Relaxed structures: Hf2SnSe6

Hydrostatic pressure was applied to Hf2SnSe6. The atoms and the lattice relaxed at each pressure.

Hf2SnSe6 (Immm), at 1 GPa, relaxed in PBE (VASP):
{"group": "Immm", "cell": {"a": 4.859, "b": 6.782, "c": 13.224}, "sites": [["Hf", "4i", 0, 0, 0.1636], ["Se", "4g", 0, 0.2407, 0], ["Se", "8l", 0, 0.2781, 0.3204], ["Sn", "2c", 0, 0, 0.5]]}

Hf2SnSe6 (Immm), at 2 GPa, relaxed in PBE (VASP):
{"group": "Immm", "cell": {"a": 4.849, "b": 6.758, "c": 13.113}, "sites": [["Hf", "4i", 0, 0, 0.1633], ["Se", "4g", 0, 0.2429, 0], ["Se", "8l", 0, 0.2786, 0.3207], ["Sn", "2c", 0, 0, 0.5]]}

Hf2SnSe6 (Immm), at 4 GPa, relaxed in PBE (VASP):
{"group": "Immm", "cell": {"a": 4.835, "b": 6.72, "c": 12.874}, "sites": [["Hf", "4i", 0, 0, 0.1627], ["Se", "4g", 0, 0.2475, 0], ["Se", "8l", 0, 0.2801, 0.3213], ["Sn", "2c", 0, 0, 0.5]]}
